TiPtNiGa (F-43m)

TiPtNiGa was built from TiPdNiGa (F-43m) by replacing Pd by Pt.

Method
r2SCAN: meta-GGA DFT (VASP), gave the structure
HSE06: hybrid DFT (VASP), at the r2SCAN geometry
RPA@r2SCAN: random-phase approximation (VASP), at the r2SCAN geometry

Computing times, on virtual CPUs of a shared Intel Xeon server
Method | k-points | One run
r2SCAN (VASP) | 11×11×11 | 3.6 min on 1 CPU
LAK (VASP) | 11×11×11 | 1.9 min on 2 CPUs
HSE06 (VASP) | 10×10×10 | 10 min on 16 CPUs
RPA@r2SCAN (VASP) | n/a | 43 min on 16 CPUs
One run is the wall time to compute the 4-atom cell from scratch, at fixed geometry with those k-points, plus any analysis of its bands, orbitals and charges, which differs between methods. HSE06 (VASP) takes its exact exchange from every second k-point along each axis. The RPA's time for a cell covers about twenty starts of its program, on the primitive cell and several k-meshes, which count as one run.

A machine-learned potential finds that this structure, once disturbed, distorts and gains at least 38 meV per atom. r2SCAN: This metal's shear constants change too much with the k-mesh or smearing to give. The properties listed below are for a state with no moment on Ni. The RPA's numerical error is about 5 meV per atom in a crystal with a clear gap and 15 in one without, or at times three times that, so it doesn't resolve smaller differences. Its formation energies count from magnetic elements whose own energies can be 0.1 to 0.2 eV per atom off. The Fermi velocity is from interpolated bands, which at times puts it 10 to 20% too low. HSE06 tends to make a metal's bands too wide and its moments too large, so a GGA is often nearer to measurement. The density of states is a broadened average over interpolated bands, and can be 20% or more from the value at the Fermi level itself.

Structure
The crystal is cubic (F-43m). Its primitive cell in JSON:
{"lattice_angstrom": [[0.0, 3.0332, 3.0332], [3.0332, 0.0, 3.0332], [3.0332, 3.0332, 0.0]], "species": ["Ti", "Ni", "Ga", "Pt"], "fractional": [[0.0, 0.0, 0.0], [0.75, 0.75, 0.75], [0.5, 0.5, 0.5], [0.25, 0.25, 0.25]]}

Stability
At 0 K, PBEsol in the program VASP finds it unstable against strain.

Properties
Property | Method and value
Formation energy (eV/atom) | r2SCAN gives −0.708, RPA@r2SCAN gives −0.689
Volume per atom (Å³) | r2SCAN gives 13.95
Density of states at E_F (states/eV per atom) | r2SCAN gives 0.77, HSE06 gives 0.54
Mean Fermi velocity (10⁵ m/s) | r2SCAN gives 3.1, HSE06 gives 4.5

It has no band gap in r2SCAN, and the states at the Fermi level are mainly Ni d and Ti d. It has none in HSE06 either.